Relaxed structures: MgZnO2

One point defect at a time was put into MgZnO2: O vacancy; Mg vacancy; Zn vacancy. The perfect cell has 28 atoms. Its lattice was held, and the atoms relaxed.

A neutral O vacancy in MgZnO2 (R-3m), 28-atom cell, relaxed in PBE (Quantum ESPRESSO):
{"group": "R3", "cell": {"a": 8.049, "c": 14.812}, "sites": [["Mg", "3a", 0, 0, 0.999], ["Mg", "9b", 0.0437, 0.8062, 0.6659], ["Mg", "9b", 0.135, 0.4161, 0.0047], ["O", "3a", 0, 0, 0.7461], ["O", "9b", 0.0495, 0.8149, 0.4098], ["O", "9b", 0.0497, 0.8101, 0.9179], ["O", "9b", 0.1415, 0.4269, 0.2505], ["O", "9b", 0.1465, 0.4258, 0.7449], ["Zn", "3a", 0, 0, 0.4972], ["Zn", "9b", 0.0407, 0.832, 0.1762], ["Zn", "9b", 0.1461, 0.4264, 0.4985]]}

A neutral Mg vacancy in MgZnO2 (R-3m), 28-atom cell, spin-polarized, relaxed in PBE (Quantum ESPRESSO):
{"group": "R-3", "cell": {"a": 8.049, "c": 14.812}, "sites": [["Mg", "18f", 0.0499, 0.807, 0.6676], ["O", "6c", 0, 0, 0.2507], ["O", "18f", 0.0417, 0.8069, 0.4122], ["O", "18f", 0.0467, 0.7904, 0.9113], ["Zn", "3b", 0, 0, 0.5], ["Zn", "18f", 0.0507, 0.8175, 0.1612]]}

A neutral Zn vacancy in MgZnO2 (R-3m), 28-atom cell, spin-polarized, relaxed in PBE (Quantum ESPRESSO):
{"group": "R-3", "cell": {"a": 8.049, "c": 14.812}, "sites": [["Mg", "3b", 0, 0, 0.5], ["Mg", "18f", 0.0503, 0.8174, 0.1622], ["O", "6c", 0, 0, 0.2469], ["O", "18f", 0.042, 0.8073, 0.4177], ["O", "18f", 0.0505, 0.7947, 0.9101], ["Zn", "18f", 0.0543, 0.8058, 0.6678]]}
